Relaxed structures: IrSbS

In IrSbS, every Sb atom was replaced by As or Bi. Each began in the structure of IrSbS, and the atoms and the lattice relaxed within its symmetry.

IrSbS (Pca21), relaxed in r2SCAN:
{"group": "Pca2_1", "cell": {"a": 6.078, "b": 6.066, "c": 6.079}, "sites": [["Ir", "4a", 0.0094, 0.2347, 0.5], ["S", "4a", 0.118, 0.1266, 0.8795], ["Sb", "4a", 0.1195, 0.6344, 0.6167]]}

IrAsS (Pca21), relaxed in PBEsol:
{"group": "Pca2_1", "cell": {"a": 5.775, "b": 5.778, "c": 5.771}, "sites": [["As", "4a", 0.1182, 0.6329, 0.6147], ["Ir", "4a", 0.0039, 0.2432, 0.4981], ["S", "4a", 0.1134, 0.1344, 0.8834]]}

IrBiS (Pca21), relaxed in PBEsol:
{"group": "Pca2_1", "cell": {"a": 6.149, "b": 6.138, "c": 6.145}, "sites": [["Bi", "4a", 0.1254, 0.6334, 0.6204], ["Ir", "4a", 0.0224, 0.2184, 0.5023], ["S", "4a", 0.1197, 0.1205, 0.8736]]}

IrBiS (Pca21), held on the lattice of IrSbS, relaxed in r2SCAN:
{"group": "Pca2_1", "cell": {"a": 6.079, "b": 6.066, "c": 6.079}, "sites": [["Bi", "4a", 0.1252, 0.6333, 0.6203], ["Ir", "4a", 0.0211, 0.2206, 0.5018], ["S", "4a", 0.1191, 0.1219, 0.8741]]}

IrBiS (Pca21), held on the lattice of IrSbS, relaxed in PBEsol:
{"group": "Pca2_1", "cell": {"a": 6.031, "b": 6.022, "c": 6.029}, "sites": [["Bi", "4a", 0.1262, 0.6329, 0.6207], ["Ir", "4a", 0.024, 0.2175, 0.5026], ["S", "4a", 0.1193, 0.121, 0.8729]]}
